Relaxed structures: LiScTaCoCu2Al3

Biaxial strain was applied to LiScTaCoCu2Al3 in the (001) plane. Positive strain is tensile. Indices refer to the conventional cell of the ordered crystal (Pm). The atoms and the rest of the lattice relaxed, so that the only stress is the imposed one.

LiScTaCoCu2Al3 (Pm), -1.6% biaxial strain in the (001) plane, relaxed in r2SCAN:
{"group": "Pm", "cell": {"a": 6.137, "b": 3.777, "c": 6.403, "beta": 116.27}, "sites": [["Al", "1b", 0.202, 0.5, 0.7547], ["Al", "1b", 0.4403, 0.5, 0.2337], ["Al", "1b", 0.9529, 0.5, 0.004], ["Co", "1a", 0.2008, 0, 0.9928], ["Cu", "1b", 0.5547, 0.5, 0.665], ["Cu", "1b", 0.8619, 0.5, 0.3435], ["Li", "1a", 0.7968, 0, 0.5925], ["Sc", "1a", 0.2066, 0, 0.4124], ["Ta", "1a", 0.6043, 0, 0.0013]]}

LiScTaCoCu2Al3 (Pm), -1.6% biaxial strain in the (001) plane, relaxed in PBEsol:
{"group": "Pm", "cell": {"a": 6.22, "b": 3.667, "c": 6.456, "beta": 116.72}, "sites": [["Al", "1b", 0.1985, 0.5, 0.7514], ["Al", "1b", 0.4461, 0.5, 0.241], ["Al", "1b", 0.9504, 0.5, 0.9999], ["Co", "1a", 0.2057, 0, 0.9969], ["Cu", "1b", 0.5499, 0.5, 0.6667], ["Cu", "1b", 0.8627, 0.5, 0.34], ["Li", "1a", 0.798, 0, 0.5944], ["Sc", "1a", 0.2055, 0, 0.4102], ["Ta", "1a", 0.6035, 0, 0.9996]]}

LiScTaCoCu2Al3 (Pm), -1.6% biaxial strain in the (001) plane, relaxed in HSE06:
{"group": "Pm", "cell": {"a": 6.08, "b": 3.783, "c": 6.434, "beta": 115.19}, "sites": [["Al", "1b", 0.2022, 0.5, 0.7531], ["Al", "1b", 0.4353, 0.5, 0.2287], ["Al", "1b", 0.9496, 0.5, 0.005], ["Co", "1a", 0.2019, 0, 0.9947], ["Cu", "1b", 0.56, 0.5, 0.6594], ["Cu", "1b", 0.8606, 0.5, 0.3494], ["Li", "1a", 0.8046, 0, 0.5999], ["Sc", "1a", 0.2073, 0, 0.4098], ["Ta", "1a", 0.5989, 0, 0.0001]]}

LiScTaCoCu2Al3 (Pm), -0.8% biaxial strain in the (001) plane, relaxed in r2SCAN:
{"group": "Pm", "cell": {"a": 6.187, "b": 3.808, "c": 6.372, "beta": 116.64}, "sites": [["Al", "1b", 0.203, 0.5, 0.7552], ["Al", "1b", 0.441, 0.5, 0.2346], ["Al", "1b", 0.9541, 0.5, 0.0031], ["Co", "1a", 0.2028, 0, 0.9928], ["Cu", "1b", 0.5532, 0.5, 0.667], ["Cu", "1b", 0.8613, 0.5, 0.3418], ["Li", "1a", 0.7951, 0, 0.5919], ["Sc", "1a", 0.2064, 0, 0.4121], ["Ta", "1a", 0.6036, 0, 0.0015]]}

LiScTaCoCu2Al3 (Pm), -0.8% biaxial strain in the (001) plane, relaxed in PBEsol:
{"group": "Pm", "cell": {"a": 6.27, "b": 3.697, "c": 6.423, "beta": 117.11}, "sites": [["Al", "1b", 0.1998, 0.5, 0.7525], ["Al", "1b", 0.4467, 0.5, 0.2413], ["Al", "1b", 0.9511, 0.5, 0.9987], ["Co", "1a", 0.207, 0, 0.9971], ["Cu", "1b", 0.5484, 0.5, 0.6681], ["Cu", "1b", 0.8621, 0.5, 0.3386], ["Li", "1a", 0.7963, 0, 0.5936], ["Sc", "1a", 0.2055, 0, 0.4098], ["Ta", "1a", 0.6034, 0, 0.0003]]}

LiScTaCoCu2Al3 (Pm), -0.8% biaxial strain in the (001) plane, relaxed in HSE06:
{"group": "Pm", "cell": {"a": 6.13, "b": 3.813, "c": 6.403, "beta": 115.55}, "sites": [["Al", "1b", 0.2035, 0.5, 0.7538], ["Al", "1b", 0.4357, 0.5, 0.2293], ["Al", "1b", 0.9507, 0.5, 0.0043], ["Co", "1a", 0.2033, 0, 0.9943], ["Cu", "1b", 0.5585, 0.5, 0.661], ["Cu", "1b", 0.8599, 0.5, 0.3479], ["Li", "1a", 0.8027, 0, 0.5987], ["Sc", "1a", 0.2073, 0, 0.4095], ["Ta", "1a", 0.5987, 0, 0.0013]]}

LiScTaCoCu2Al3 (Pm), +0.8% biaxial strain in the (001) plane, relaxed in r2SCAN:
{"group": "Pm", "cell": {"a": 6.287, "b": 3.87, "c": 6.314, "beta": 117.43}, "sites": [["Al", "1b", 0.2042, 0.5, 0.7558], ["Al", "1b", 0.4428, 0.5, 0.2373], ["Al", "1b", 0.9572, 0.5, 0.0015], ["Co", "1a", 0.2072, 0, 0.9922], ["Cu", "1b", 0.5504, 0.5, 0.6719], ["Cu", "1b", 0.8594, 0.5, 0.3376], ["Li", "1a", 0.7913, 0, 0.5901], ["Sc", "1a", 0.2059, 0, 0.4117], ["Ta", "1a", 0.6018, 0, 0.002]]}

LiScTaCoCu2Al3 (Pm), +0.8% biaxial strain in the (001) plane, relaxed in PBEsol:
{"group": "Pm", "cell": {"a": 6.361, "b": 3.757, "c": 6.371, "beta": 117.91}, "sites": [["Al", "1b", 0.2425, 0.5, 0.4479], ["Al", "1b", 0.7537, 0.5, 0.2016], ["Al", "1b", 0.9968, 0.5, 0.9534], ["Co", "1a", 0.9968, 0, 0.2104], ["Cu", "1b", 0.3355, 0.5, 0.8607], ["Cu", "1b", 0.6719, 0.5, 0.5459], ["Li", "1a", 0.5924, 0, 0.7929], ["Sc", "1a", 0.4091, 0, 0.2055], ["Ta", "1a", 0.0013, 0, 0.6019]]}

LiScTaCoCu2Al3 (Pm), +0.8% biaxial strain in the (001) plane, relaxed in HSE06:
{"group": "Pm", "cell": {"a": 6.229, "b": 3.875, "c": 6.342, "beta": 116.38}, "sites": [["Al", "1b", 0.2059, 0.5, 0.7552], ["Al", "1b", 0.4379, 0.5, 0.2317], ["Al", "1b", 0.9547, 0.5, 0.0037], ["Co", "1a", 0.2057, 0, 0.9929], ["Cu", "1b", 0.5556, 0.5, 0.6657], ["Cu", "1b", 0.8588, 0.5, 0.3443], ["Li", "1a", 0.7978, 0, 0.5955], ["Sc", "1a", 0.2071, 0, 0.4092], ["Ta", "1a", 0.5968, 0, 0.0018]]}

LiScTaCoCu2Al3 (Pm), +1.6% biaxial strain in the (001) plane, relaxed in r2SCAN:
{"group": "Pm", "cell": {"a": 6.287, "b": 3.9, "c": 6.336, "beta": 117.87}, "sites": [["Al", "1b", 0.0005, 0.5, 0.959], ["Al", "1b", 0.239, 0.5, 0.444], ["Al", "1b", 0.7557, 0.5, 0.2042], ["Co", "1a", 0.992, 0, 0.21], ["Cu", "1b", 0.3347, 0.5, 0.8584], ["Cu", "1b", 0.675, 0.5, 0.5491], ["Li", "1a", 0.5894, 0, 0.7894], ["Sc", "1a", 0.4117, 0, 0.2056], ["Ta", "1a", 0.0019, 0, 0.6006]]}

LiScTaCoCu2Al3 (Pm), +1.6% biaxial strain in the (001) plane, relaxed in PBEsol:
{"group": "Pm", "cell": {"a": 6.331, "b": 3.787, "c": 6.422, "beta": 118.37}, "sites": [["Al", "1b", 0.2437, 0.5, 0.4486], ["Al", "1b", 0.7538, 0.5, 0.2019], ["Al", "1b", 0.996, 0.5, 0.9551], ["Co", "1a", 0.9965, 0, 0.2128], ["Cu", "1b", 0.3332, 0.5, 0.8596], ["Cu", "1b", 0.6746, 0.5, 0.545], ["Li", "1a", 0.5917, 0, 0.7913], ["Sc", "1a", 0.409, 0, 0.2055], ["Ta", "1a", 0.0016, 0, 0.6005]]}

LiScTaCoCu2Al3 (Pm), +1.6% biaxial strain in the (001) plane, relaxed in HSE06:
{"group": "Pm", "cell": {"a": 6.278, "b": 3.906, "c": 6.313, "beta": 116.77}, "sites": [["Al", "1b", 0.2067, 0.5, 0.7554], ["Al", "1b", 0.439, 0.5, 0.2331], ["Al", "1b", 0.9566, 0.5, 0.0033], ["Co", "1a", 0.2075, 0, 0.9922], ["Cu", "1b", 0.5544, 0.5, 0.6684], ["Cu", "1b", 0.858, 0.5, 0.3424], ["Li", "1a", 0.7954, 0, 0.5942], ["Sc", "1a", 0.2069, 0, 0.4091], ["Ta", "1a", 0.5957, 0, 0.0018]]}

LiScTaCoCu2Al3 (Pm), +1.6% biaxial strain in the (001) plane, other dimensions held, relaxed in r2SCAN:
{"group": "Pm", "cell": {"a": 6.336, "b": 3.9, "c": 6.364, "beta": 117.39}, "sites": [["Al", "1b", 0.204, 0.5, 0.756], ["Al", "1b", 0.4429, 0.5, 0.2374], ["Al", "1b", 0.9577, 0.5, 0.0011], ["Co", "1a", 0.2104, 0, 0.9932], ["Cu", "1b", 0.5492, 0.5, 0.6736], ["Cu", "1b", 0.8587, 0.5, 0.3347], ["Li", "1a", 0.7917, 0, 0.5911], ["Sc", "1a", 0.2057, 0, 0.411], ["Ta", "1a", 0.6, 0, 0.0018]]}

LiScTaCoCu2Al3 (Pm), +1.6% biaxial strain in the (001) plane, other dimensions held, relaxed in PBEsol:
{"group": "Pm", "cell": {"a": 6.413, "b": 3.787, "c": 6.422, "beta": 117.87}, "sites": [["Al", "1b", 0.2427, 0.5, 0.4479], ["Al", "1b", 0.7539, 0.5, 0.2013], ["Al", "1b", 0.9968, 0.5, 0.9539], ["Co", "1a", 0.9976, 0, 0.2136], ["Cu", "1b", 0.3326, 0.5, 0.8598], ["Cu", "1b", 0.6737, 0.5, 0.5451], ["Li", "1a", 0.5929, 0, 0.7933], ["Sc", "1a", 0.4084, 0, 0.2054], ["Ta", "1a", 0.0013, 0, 0.6]]}

LiScTaCoCu2Al3 (Pm), +1.6% biaxial strain in the (001) plane, other dimensions held, relaxed in HSE06:
{"group": "Pm", "cell": {"a": 6.278, "b": 3.906, "c": 6.391, "beta": 116.31}, "sites": [["Al", "1b", 0.2058, 0.5, 0.7556], ["Al", "1b", 0.4379, 0.5, 0.2316], ["Al", "1b", 0.9549, 0.5, 0.0034], ["Co", "1a", 0.2084, 0, 0.9937], ["Cu", "1b", 0.5543, 0.5, 0.6669], ["Cu", "1b", 0.8584, 0.5, 0.3421], ["Li", "1a", 0.7983, 0, 0.5964], ["Sc", "1a", 0.2073, 0, 0.4085], ["Ta", "1a", 0.595, 0, 0.0018]]}
